Relaxed structures: Hf4NbN4

Hydrostatic pressure was applied to Hf4NbN4. The atoms and the lattice relaxed at each pressure.

Hf4NbN4 (I4/m), relaxed in r2SCAN (VASP):
{"group": "I4/m", "cell": {"a": 7.035, "c": 4.537}, "sites": [["Hf", "8h", 0.1022, 0.6992, 0.5], ["N", "8h", 0.0995, 0.6953, 0], ["Nb", "2a", 0, 0, 0]]}

Hf4NbN4 (I4/m), relaxed in PBEsol (VASP):
{"group": "I4/m", "cell": {"a": 6.994, "c": 4.518}, "sites": [["Hf", "8h", 0.103, 0.6976, 0.5], ["N", "8h", 0.0992, 0.6977, 0], ["Nb", "2a", 0, 0, 0]]}

Hf4NbN4 (I4/m), at 5 GPa, relaxed in r2SCAN (VASP):
{"group": "I4/m", "cell": {"a": 6.993, "c": 4.508}, "sites": [["Hf", "8h", 0.1016, 0.6999, 0.5], ["N", "8h", 0.0993, 0.6956, 0], ["Nb", "2a", 0, 0, 0]]}

Hf4NbN4 (I4/m), at 5 GPa, relaxed in PBEsol (VASP):
{"group": "I4/m", "cell": {"a": 6.953, "c": 4.489}, "sites": [["Hf", "8h", 0.1024, 0.6983, 0.5], ["N", "8h", 0.099, 0.6978, 0], ["Nb", "2a", 0, 0, 0]]}

Hf4NbN4 (I4/m), at 10 GPa, relaxed in r2SCAN (VASP):
{"group": "I4/m", "cell": {"a": 6.954, "c": 4.481}, "sites": [["Hf", "8h", 0.1012, 0.7005, 0.5], ["N", "8h", 0.099, 0.6959, 0], ["Nb", "2a", 0, 0, 0]]}

Hf4NbN4 (I4/m), at 10 GPa, relaxed in PBEsol (VASP):
{"group": "I4/m", "cell": {"a": 6.914, "c": 4.462}, "sites": [["Hf", "8h", 0.1019, 0.699, 0.5], ["N", "8h", 0.0988, 0.698, 0], ["Nb", "2a", 0, 0, 0]]}

Hf4NbN4 (I4/m), at 20 GPa, relaxed in r2SCAN (VASP):
{"group": "I4/m", "cell": {"a": 6.883, "c": 4.434}, "sites": [["Hf", "8h", 0.1005, 0.7015, 0.5], ["N", "8h", 0.0986, 0.6963, 0], ["Nb", "2a", 0, 0, 0]]}

Hf4NbN4 (I4/m), at 20 GPa, relaxed in PBEsol (VASP):
{"group": "I4/m", "cell": {"a": 6.844, "c": 4.415}, "sites": [["Hf", "8h", 0.1011, 0.7001, 0.5], ["N", "8h", 0.0983, 0.6982, 0], ["Nb", "2a", 0, 0, 0]]}
